Relaxed structures: La2ScAlO6

One point defect at a time was put into La2ScAlO6: Al-on-La antisite (site 2 of 2); La interstitial. The perfect cell has 30 atoms. Its lattice was held, and the atoms relaxed.

A neutral Al-on-La antisite (site 2 of 2) in La2ScAlO6 (R3), 30-atom cell, relaxed in r2SCAN (VASP):
30
Lattice="2.759 4.7787 0 2.759 -4.7787 0 0 0 -15.2409" pbc="T T T"
Al 2.759 1.593 -15.172
Sc 2.759 -1.593 -14.568
O 3.89 0.274 -14.037
O 1.051 1.273 -14.037
O 3.336 3.232 -14.037
Al 0 0 -12.941
La 2.759 1.593 -11.941
O 2.352 -3.26 -11.765
O 4.406 -1.112 -11.765
O 1.519 -0.407 -11.765
Al 2.759 -1.593 -10.602
Sc 0 0 -10.211
O 3.631 -2.978 -9.591
O 1.124 -1.656 -9.591
O 3.522 -0.145 -9.591
La 2.759 1.593 -8.225
O 1.591 0.39 -6.327
O 4.384 1.183 -6.327
O 2.302 3.206 -6.327
La 2.759 -1.593 -6.245
Al 0 0 -5.246
Sc 2.759 1.593 -4.918
O 3.519 -3.276 -4.201
O 0.922 -1.41 -4.201
O 3.836 -0.093 -4.201
La 2.759 -1.593 -2.746
O 1.585 -2.726 -0.837
O 4.327 -2.043 -0.837
La 0 0 -0.764
O 2.365 -0.01 -0.837

A neutral Al-on-La antisite (site 2 of 2) in La2ScAlO6 (R3), 30-atom cell, relaxed in PBEsol (VASP):
30
Lattice="2.7502 4.7635 0 2.7502 -4.7635 0 0 0 -15.0868" pbc="T T T"
Al 2.75 1.588 -15.019
Sc 2.75 -1.588 -14.421
O 3.87 0.265 -13.902
O 1.044 1.28 -13.902
O 3.336 3.219 -13.902
Al 0 0 -12.808
La 2.75 1.588 -11.802
O 2.337 -3.248 -11.644
O 4.395 -1.116 -11.644
O 1.519 -0.4 -11.644
Al 2.75 -1.588 -10.501
Sc 0 0 -10.09
O 3.626 -2.977 -9.489
O 1.11 -1.652 -9.489
O 3.515 -0.135 -9.489
La 2.75 1.588 -8.129
O 1.594 0.391 -6.274
O 4.365 1.186 -6.274
O 2.291 3.187 -6.274
La 2.75 -1.588 -6.17
Al 0 0 -5.198
Sc 2.75 1.588 -4.861
O 3.512 -3.257 -4.157
O 0.924 -1.413 -4.157
O 3.815 -0.093 -4.157
La 2.75 -1.588 -2.71
O 1.593 -2.72 -0.842
O 4.309 -2.024 -0.842
La 0 0 -0.758
O 2.348 -0.02 -0.842

A neutral La interstitial in La2ScAlO6 (R3), 30-atom cell, relaxed in r2SCAN (VASP):
31
Lattice="2.759 4.7787 0 2.759 -4.7787 0 0 0 -15.2409" pbc="T T T"
O 3.538 0.149 -14.435
O 1.119 1.64 -14.435
O 3.619 2.99 -14.435
La 0 0 -13.093
La 2.759 -1.593 -12.651
La 2.759 1.593 -12.363
O 2.004 -3.096 -10.95
O 4.439 -1.495 -10.95
O 1.835 -0.187 -10.95
Al 2.759 -1.593 -9.797
Sc 0 0 -9.735
O 3.262 -3.04 -8.741
O 1.254 -1.305 -8.741
O 3.761 -0.434 -8.741
La 2.759 1.593 -8.223
La 2.759 -1.593 -6.738
O 1.624 0.361 -6.239
O 4.393 1.226 -6.239
O 2.26 3.191 -6.239
Al 0 0 -5.276
Sc 2.759 1.593 -4.904
O 4 0.161 -4.023
O 0.898 1.234 -4.023
O 3.378 3.384 -4.023
La 2.759 -1.593 -3.331
La 0 0 -1.939
O 2.294 0.043 -1.428
O 4.334 1.965 -1.428
O 1.649 2.77 -1.428
Al 2.759 1.593 -0.411
Sc 2.759 -1.593 -0.259

A neutral La interstitial in La2ScAlO6 (R3), 30-atom cell, relaxed in PBEsol (VASP):
31
Lattice="2.7502 4.7635 0 2.7502 -4.7635 0 0 0 -15.0868" pbc="T T T"
O 3.532 0.144 -14.282
O 1.109 1.633 -14.282
O 3.61 2.986 -14.282
La 0 0 -12.944
La 2.75 -1.588 -12.527
La 2.75 1.588 -12.248
O 1.993 -3.098 -10.849
O 4.436 -1.489 -10.849
O 1.821 -0.177 -10.849
Al 2.75 -1.588 -9.7
Sc 0 0 -9.628
O 3.247 -3.037 -8.638
O 1.247 -1.294 -8.638
O 3.756 -0.433 -8.638
La 2.75 1.588 -8.137
La 2.75 -1.588 -6.666
O 1.628 0.368 -6.188
O 4.367 1.226 -6.188
O 2.255 3.169 -6.188
Al 0 0 -5.228
Sc 2.75 1.588 -4.844
O 3.989 0.171 -3.97
O 0.904 1.224 -3.97
O 3.358 3.369 -3.97
La 2.75 -1.588 -3.303
La 0 0 -1.917
O 2.29 0.035 -1.43
O 4.326 1.966 -1.43
O 1.635 2.763 -1.43
Al 2.75 1.588 -0.411
Sc 2.75 -1.588 -0.258
